Computed properties of HfMo2N3 (P-6m2)

This crystal was derived from TiMo2N3 (P-6m2; itself made from MoN by substitution) by replacing Ti by Hf.

Method
The geometry is from PBEsol (VASP, 520 eV cutoff) under symmetry constraints. Values from the machine-learned potential MACE-MPA-0 follow a separate relaxation.

Computing times, on virtual CPUs of a shared server
Method | k-points | One run
PBEsol (VASP) | 14×14×2 | 9 min on 1 CPU
MACE-MPA-0 | n/a | under 1 s on 1 CPU
One run is the wall time to compute the 12-atom cell from scratch, at fixed geometry with those k-points, plus any analysis of its bands, orbitals and charges, which differs between methods.

A machine-learned potential finds that this structure, once disturbed, distorts and gains at least 17 meV per atom. The density of states is a broadened average over interpolated bands, and can be 20% or more from the value at the Fermi level itself.

Properties
Property | Method and value
Formation energy (eV/atom) | PBEsol gives −0.898, MACE-MPA-0 gives −0.662
Volume per atom (Å³) | PBEsol gives 10.39, MACE-MPA-0 gives 10.73
Bulk modulus (GPa) | MACE-MPA-0 gives 326
Density of states within 0.4 eV of E_F (states/eV per atom) | PBEsol gives 0.40

It has no band gap in PBEsol, and the states at the Fermi level are mainly Mo d.

Stability
At 0 K, MACE-MPA-0 finds it unstable, with imaginary vibration in a supercell of 48 atoms (down to 152i cm⁻¹).

Structure
The crystal is hexagonal (P-6m2). Its primitive cell in fractional coordinates:
a, b, c = 2.905, 2.905, 17.058 Å; α, β, γ = 90°, 90°, 120°
N 0.6667 0.3333 0
N 0.3333 0.6667 0.1738
N 0.6667 0.3333 0.3375
N 0.3333 0.6667 0.5
N 0.6667 0.3333 0.6625
N 0.3333 0.6667 0.8262
Hf 0 0 0.9137
Hf 0 0 0.0863
Mo 0 0 0.2553
Mo 0 0 0.4185
Mo 0 0 0.5815
Mo 0 0 0.7447